Relaxed structures: YNiAl3

Films of YNiAl3 with (010) faces were cut to different thicknesses. Each has the bulk's composition, and bare surfaces. Indices refer to the conventional cell of the ordered crystal (Pnma). The in-plane lattice was held at the bulk's, and all atoms relaxed.

The (010) surface of YNiAl3 (Pnma), 4.0 Å film, relaxed in r2SCAN (VASP):
20
Lattice="10.6021 0 0 0 8.1134 0 0 0 15.0085" pbc="T T F"
Al 1.099 3.087 6.205
Al 4.202 7.143 6.205
Y 5.135 2.19 6.381
Y 0.166 6.246 6.381
Al 8.214 1.418 6.628
Al 7.69 5.475 6.628
Al 2.14 0.667 6.72
Al 3.161 4.723 6.72
Ni 9.421 3.596 6.826
Ni 6.483 7.653 6.826
Ni 4.12 0.46 8.183
Ni 1.181 4.517 8.183
Al 7.441 3.39 8.288
Al 8.462 7.447 8.288
Al 2.913 2.638 8.381
Al 2.389 6.695 8.381
Y 10.436 1.867 8.628
Y 5.467 5.924 8.628
Al 6.4 0.97 8.803
Al 9.503 5.027 8.803

The (010) surface of YNiAl3 (Pnma), 4.0 Å film, relaxed in PBEsol (Quantum ESPRESSO):
20
Lattice="10.5466 0 0 0 8.0767 0 0 0 15.0085" pbc="T T F"
Al 1.092 3.073 6.187
Al 4.181 7.111 6.187
Y 5.117 2.18 6.412
Y 0.156 6.219 6.412
Al 8.185 1.411 6.603
Al 7.635 5.449 6.603
Al 2.117 0.664 6.711
Al 3.156 4.702 6.711
Ni 9.372 3.589 6.84
Ni 6.448 7.628 6.84
Ni 4.099 0.449 8.169
Ni 1.174 4.487 8.169
Al 7.39 3.375 8.298
Al 8.43 7.413 8.298
Al 2.912 2.628 8.406
Al 2.362 6.666 8.406
Y 10.391 1.858 8.597
Y 5.429 5.896 8.597
Al 6.365 0.966 8.822
Al 9.455 5.004 8.822

The (010) surface of YNiAl3 (Pnma), 6.0 Å film, relaxed in r2SCAN (VASP):
30
Lattice="10.6021 0 0 0 8.1134 0 0 0 17.017" pbc="T T F"
Al 0.902 3.581 6.431
Al 4.399 7.638 6.431
Al 8.213 0.942 6.546
Al 2.335 1.152 6.546
Y 5.336 2.534 6.493
Al 7.69 4.999 6.546
Al 2.966 5.209 6.546
Y 10.567 6.59 6.493
Ni 9.123 3.15 6.62
Ni 6.78 7.206 6.62
Al 6.156 0.453 8.508
Ni 3.849 0.977 8.508
Y 0.094 1.511 8.508
Al 7.618 2.887 8.508
Al 2.958 3.187 8.508
Al 9.747 4.509 8.508
Ni 1.452 5.033 8.508
Y 5.207 5.568 8.508
Al 8.285 6.944 8.508
Al 2.343 7.244 8.508
Ni 9.123 3.15 10.397
Ni 6.78 7.206 10.397
Al 8.213 0.942 10.471
Al 2.335 1.152 10.471
Y 5.336 2.534 10.524
Al 7.69 4.999 10.471
Al 2.966 5.209 10.471
Y 10.567 6.59 10.524
Al 0.902 3.581 10.586
Al 4.399 7.638 10.586

The (010) surface of YNiAl3 (Pnma), 6.0 Å film, relaxed in PBEsol (Quantum ESPRESSO):
30
Lattice="10.5466 0 0 0 8.0767 0 0 0 17.017" pbc="T T F"
Al 0.887 3.564 6.431
Al 4.386 7.602 6.431
Al 8.182 0.933 6.513
Al 2.313 1.151 6.539
Y 5.308 2.528 6.523
Al 7.638 4.971 6.513
Al 2.961 5.189 6.539
Y 10.512 6.567 6.523
Ni 9.07 3.129 6.634
Ni 6.75 7.168 6.634
Al 6.128 0.455 8.508
Ni 3.823 0.97 8.508
Y 0.085 1.505 8.508
Al 7.559 2.871 8.508
Al 2.962 3.18 8.508
Al 9.692 4.493 8.508
Ni 1.45 5.008 8.508
Y 5.188 5.543 8.508
Al 8.261 6.909 8.508
Al 2.312 7.218 8.508
Ni 9.07 3.129 10.383
Ni 6.75 7.168 10.383
Al 8.182 0.933 10.504
Al 2.313 1.151 10.478
Y 5.308 2.528 10.494
Al 7.638 4.971 10.504
Al 2.961 5.189 10.478
Y 10.512 6.567 10.494
Al 0.887 3.564 10.586
Al 4.386 7.602 10.586

The (010) surface of YNiAl3 (Pnma), 8.0 Å film, relaxed in r2SCAN (VASP):
40
Lattice="10.6021 0 0 0 8.1134 0 0 0 19.0254" pbc="T T F"
Al 0.884 3.564 6.42
Al 4.417 7.621 6.42
Al 8.218 0.926 6.501
Al 2.373 1.125 6.516
Y 5.376 2.491 6.486
Al 7.685 4.983 6.501
Al 2.928 5.182 6.516
Y 10.527 6.548 6.486
Ni 9.103 3.131 6.617
Ni 6.8 7.187 6.617
Al 2.977 3.145 8.418
Al 2.324 7.202 8.418
Al 6.175 0.434 8.517
Ni 3.816 0.918 8.55
Y 0.084 1.502 8.49
Al 7.642 2.87 8.517
Al 9.728 4.491 8.517
Ni 1.485 4.974 8.55
Y 5.217 5.558 8.49
Al 8.262 6.927 8.517
Al 2.341 1.186 10.509
Y 5.385 2.555 10.536
Ni 9.117 3.139 10.476
Al 0.874 3.622 10.508
Al 2.96 5.243 10.509
Y 10.518 6.612 10.536
Ni 6.786 7.196 10.476
Al 4.427 7.679 10.508
Al 8.278 0.912 10.608
Al 7.625 4.968 10.608
Ni 3.802 0.926 12.408
Ni 1.499 4.983 12.408
Y 0.075 1.566 12.539
Al 7.675 2.931 12.509
Al 2.917 3.13 12.524
Y 5.226 5.622 12.539
Al 8.229 6.988 12.509
Al 2.384 7.187 12.524
Al 6.185 0.493 12.605
Al 9.718 4.55 12.605

The (010) surface of YNiAl3 (Pnma), 8.0 Å film, relaxed in PBEsol (Quantum ESPRESSO):
40
Lattice="10.5466 0 0 0 8.0767 0 0 0 19.0254" pbc="T T F"
Al 0.873 3.552 6.42
Al 4.4 7.59 6.42
Al 8.196 0.927 6.495
Al 2.349 1.129 6.511
Y 5.347 2.485 6.507
Al 7.624 4.965 6.495
Al 2.925 5.168 6.511
Y 10.473 6.523 6.507
Ni 9.056 3.129 6.634
Ni 6.764 7.168 6.634
Al 2.99 3.139 8.428
Al 2.284 7.177 8.428
Al 6.148 0.449 8.529
Ni 3.795 0.909 8.547
Y 0.073 1.498 8.48
Al 7.58 2.866 8.525
Al 9.672 4.487 8.529
Ni 1.479 4.948 8.547
Y 5.2 5.537 8.48
Al 8.24 6.904 8.525
Al 2.307 1.172 10.501
Y 5.347 2.54 10.545
Ni 9.068 3.129 10.478
Al 0.875 3.589 10.496
Al 2.967 5.211 10.501
Y 10.473 6.579 10.545
Ni 6.752 7.168 10.478
Al 4.398 7.628 10.496
Al 8.263 0.899 10.598
Al 7.557 4.938 10.598
Ni 3.783 0.909 12.391
Ni 1.49 4.947 12.391
Y 0.073 1.554 12.519
Al 7.622 2.909 12.514
Al 2.922 3.112 12.53
Y 5.2 5.592 12.519
Al 8.198 6.947 12.514
Al 2.351 7.15 12.53
Al 6.146 0.486 12.606
Al 9.673 4.525 12.606
